Relaxed structures: RuNi

The amount of Pt in strained RuNi was varied, by putting it in place of one Ni atom in cells of 32, 16 and 8 atoms. In each cell the atoms and the lattice normal to the strained plane relaxed.

RuNi (R-3m), under -0.8% of biaxial strain in the (0001) plane ({111} on the underlying cubic axes), relaxed in LDA (VASP):
{"group": "R-3m", "cell": {"a": 2.549, "c": 12.406}, "sites": [["Ni", "3b", 0, 0, 0.5], ["Ru", "3a", 0, 0, 0]]}

Pt substituting for Ni in RuNi (R-3m), under -0.8% of biaxial strain in the (0001) plane ({111} on the underlying cubic axes), 6.25% Pt, relaxed in LDA (VASP):
{"group": "R-3m", "cell": {"a": 10.196, "c": 12.527}, "sites": [["Ni", "9d", 0, 0.5, 0.5], ["Ni", "18g", 0, 0.2532, 0.5], ["Ni", "18h", 0.0831, 0.1662, 0.1663], ["Pt", "3b", 0, 0, 0.5], ["Ru", "3a", 0, 0, 0], ["Ru", "9e", 0, 0.5, 0], ["Ru", "18f", 0, 0.2498, 0], ["Ru", "18h", 0.0845, 0.1691, 0.6706]]}

Pt substituting for Ni in RuNi (R-3m), under -0.8% of biaxial strain in the (0001) plane ({111} on the underlying cubic axes), 12.5% Pt, relaxed in LDA (VASP):
{"group": "R-3m", "cell": {"a": 5.098, "c": 25.26}, "sites": [["Ni", "3b", 0, 0, 0.5], ["Ni", "9d", 0, 0.5, 0.5], ["Ni", "9e", 0, 0.5, 0], ["Pt", "3a", 0, 0, 0], ["Ru", "6c", 0, 0, 0.2496], ["Ru", "18h", 0.0042, 0.5021, 0.2479]]}

Pt substituting for Ni in RuNi (R-3m), under -0.8% of biaxial strain in the (0001) plane ({111} on the underlying cubic axes), 25% Pt, relaxed in LDA (VASP):
{"group": "R-3m", "cell": {"a": 5.098, "c": 12.876}, "sites": [["Ni", "9e", 0, 0.5, 0], ["Pt", "3a", 0, 0, 0], ["Ru", "3b", 0, 0, 0.5], ["Ru", "9d", 0, 0.5, 0.5]]}
